Relaxed structures: Ga4P3As

One point defect at a time was put into Ga4P3As: P vacancy (site 1 of 2); Ga-on-P antisite (site 1 of 2). The perfect cell has 32 atoms. Its lattice was held, and the atoms relaxed.

A neutral P vacancy (site 1 of 2) in Ga4P3As (Amm2), 32-atom cell, relaxed in PBE (VASP):
31
Lattice="0 -7.8695 0 7.8693 3.9348 5.5621 -7.8693 3.9348 5.5621" pbc="T T T"
Ga 0 -3.88 0.003
P 0 -5.866 1.372
P 0 -1.94 1.388
Ga -1.941 -1.973 2.789
Ga 1.941 -1.973 2.789
Ga -1.936 1.909 2.796
Ga 1.936 1.909 2.796
P -1.999 -3.966 4.167
P 1.999 -3.966 4.167
As -1.834 -0.071 4.346
As 1.834 -0.071 4.346
Ga 0 3.413 5.297
Ga -3.981 0.043 5.545
Ga 3.981 0.043 5.545
Ga -3.965 3.932 5.591
Ga 3.965 3.932 5.591
Ga 0 -0.508 6.22
P -3.994 -1.935 6.921
P 3.994 -1.935 6.921
P 0 1.828 7.022
P -3.961 1.972 6.972
P 3.961 1.972 6.972
Ga -1.882 -1.698 8.08
Ga 1.882 -1.698 8.08
Ga -1.99 2.024 8.346
Ga 1.99 2.024 8.346
As -1.926 4.129 9.596
As 1.926 4.129 9.596
P -1.968 0.074 9.724
P 1.968 0.074 9.724
Ga 0 0.039 11.112

A neutral Ga-on-P antisite (site 1 of 2) in Ga4P3As (Amm2), 32-atom cell, spin-polarized, relaxed in PBE (VASP):
32
Lattice="0 -7.8695 0 7.8693 3.9348 5.5621 -7.8693 3.9348 5.5621" pbc="T T T"
Ga 0 -3.929 0.045
P 0 -5.907 1.376
P 0 -1.968 1.389
Ga -1.964 -5.883 2.719
Ga 1.964 -5.883 2.719
Ga -1.967 -2.032 2.751
Ga 1.967 -2.032 2.751
P -1.974 -3.981 4.138
P 1.974 -3.981 4.138
P -5.875 -3.9 4.21
P 5.875 -3.9 4.21
As -5.891 0.029 4.167
As -1.973 -0.015 4.163
As 1.973 -0.015 4.163
As 5.891 0.029 4.167
Ga 0 -3.984 5.489
Ga -3.928 -0.004 5.632
Ga 3.928 -0.004 5.632
Ga 0 0.056 5.605
Ga -3.905 3.94 5.568
Ga 3.905 3.94 5.568
P -3.942 -1.973 6.953
Ga 0 -2.05 7.001
P 3.942 -1.973 6.953
P -3.93 1.97 6.955
P 0 1.972 6.974
P 3.93 1.97 6.955
Ga -2.027 -1.86 8.345
Ga 2.027 -1.86 8.345
Ga -1.976 1.941 8.334
Ga 1.976 1.941 8.334
Ga 0 -0.001 11.116
